Computed properties of HfZrGe2 (Amm2)

HfZrGe2 was built from HfTiGe2 (Pmm2; itself made from TiSi by substitution) by replacing Ti by Zr.

We optimised the atoms and lattice with plane-wave r2SCAN in VASP, keeping the symmetry. We then ran PBE+rVV10L (VASP) on the result. For comparison we relaxed it with PBEsol (GPAW) and the machine-learned potential PET-OMat-S.

Computing times, on virtual CPUs of a shared server
Method | k-points | One run
r2SCAN (VASP) | 5×13×13 | not given
r2SCAN (GPAW) | 5×13×13 | 2.7 min on 6 CPUs
PBEsol (GPAW) | 5×13×13 | 1.9 min on 2 CPUs
PBE+rVV10L (VASP) | 5×13×13 | not given
rSCAN (GPAW) | 5×13×13 | 5.8 min on 2 CPUs
PET-OMat-S | n/a | under 1 s on 1 CPU
One run is the wall time to compute the 4-atom cell from scratch, at fixed geometry with those k-points, plus any analysis of its bands, orbitals and charges, which differs between methods.

The density of states is a broadened average over interpolated bands, and can be 20% or more from the value at the Fermi level itself. The Fermi velocity is from interpolated bands, which at times puts it 10 to 20% too low.

The crystal is orthorhombic (Amm2). Its primitive cell in POSCAR format:
HfZrGe2
1.0
0 7.5843 0
2.5351 0 1.9709
2.5351 0 -1.9709
Zr Ge Hf
1 2 1
Direct
0.5 0.0762 0.0762
0.2471 0.5514 0.5514
0.7529 0.5514 0.5514
0 0.0239 0.0239

Property | Method and value
Formation energy (eV/atom) | r2SCAN gives −0.570, PBEsol gives −0.615, PET-OMat-S gives −0.552
Volume per atom (Å³) | r2SCAN gives 18.95, PBEsol gives 18.44, PET-OMat-S gives 19.11
Bulk modulus (GPa) | PET-OMat-S gives 110
Density of states at E_F (states/eV per atom) | r2SCAN gives 0.34, PBEsol gives 0.39, PBE+rVV10L gives 0.40
Mean Fermi velocity (10⁵ m/s) | r2SCAN gives 5.3, PBEsol gives 4.8, PBE+rVV10L gives 4.8

It has no band gap in r2SCAN, and the states at the Fermi level are mainly Zr d and Hf d.

At 0 K, PET-OMat-S finds no imaginary vibration in a supercell of 64 atoms.